Relaxed structures: AlB5N5P

In AlB5N5P, every P atom was replaced by As or Sb. Each began in the structure of AlB5N5P, and the atoms and the lattice relaxed within its symmetry.

AlB5N5P (P-6m2), unstable to distortion according to a learned potential, relaxed in rev-vdW-DF2 (VASP):
{"group": "P-6m2", "cell": {"a": 2.912, "c": 20.078}, "sites": [["Al", "1a", 0, 0, 0], ["B", "1b", 0, 0, 0.5], ["B", "2g", 0, 0, 0.1724], ["B", "2g", 0, 0, 0.3362], ["N", "1d", "1/3", "2/3", 0.5], ["N", "2h", "1/3", "2/3", 0.1724], ["N", "2i", "2/3", "1/3", 0.3361], ["P", "1e", "2/3", "1/3", 0]]}

AlB5N5As (P-6m2), unstable to distortion according to a learned potential, relaxed in rev-vdW-DF2 (VASP):
{"group": "P-6m2", "cell": {"a": 2.969, "c": 19.977}, "sites": [["Al", "1a", 0, 0, 0], ["As", "1e", "2/3", "1/3", 0], ["B", "1b", 0, 0, 0.5], ["B", "2g", 0, 0, 0.1718], ["B", "2g", 0, 0, 0.3348], ["N", "1d", "1/3", "2/3", 0.5], ["N", "2h", "1/3", "2/3", 0.1715], ["N", "2i", "2/3", "1/3", 0.3346]]}

AlB5N5Sb (P-6m2), unstable to distortion according to a learned potential, relaxed in rev-vdW-DF2 (VASP):
{"group": "P-6m2", "cell": {"a": 3.14, "c": 19.262}, "sites": [["Al", "1a", 0, 0, 0], ["B", "1b", 0, 0, 0.5], ["B", "2g", 0, 0, 0.175], ["B", "2g", 0, 0, 0.3349], ["N", "1d", "1/3", "2/3", 0.5], ["N", "2h", "1/3", "2/3", 0.1741], ["N", "2i", "2/3", "1/3", 0.3348], ["Sb", "1e", "2/3", "1/3", 0]]}

AlB5N5As (P-6m2), held on the lattice of AlB5N5P, relaxed in r2SCAN+rVV10 (VASP):
{"group": "P-6m2", "cell": {"a": 2.898, "c": 20.31}, "sites": [["Al", "1a", 0, 0, 0], ["As", "1e", "2/3", "1/3", 0], ["B", "1b", 0, 0, 0.5], ["B", "2g", 0, 0, 0.1732], ["B", "2g", 0, 0, 0.3366], ["N", "1d", "1/3", "2/3", 0.5], ["N", "2h", "1/3", "2/3", 0.1731], ["N", "2i", "2/3", "1/3", 0.3366]]}

AlB5N5As (P-6m2), held on the lattice of AlB5N5P, relaxed in rev-vdW-DF2 (VASP):
{"group": "P-6m2", "cell": {"a": 2.912, "c": 20.095}, "sites": [["Al", "1a", 0, 0, 0], ["As", "1e", "2/3", "1/3", 0], ["B", "1b", 0, 0, 0.5], ["B", "2g", 0, 0, 0.1729], ["B", "2g", 0, 0, 0.3358], ["N", "1d", "1/3", "2/3", 0.5], ["N", "2h", "1/3", "2/3", 0.1726], ["N", "2i", "2/3", "1/3", 0.3357]]}
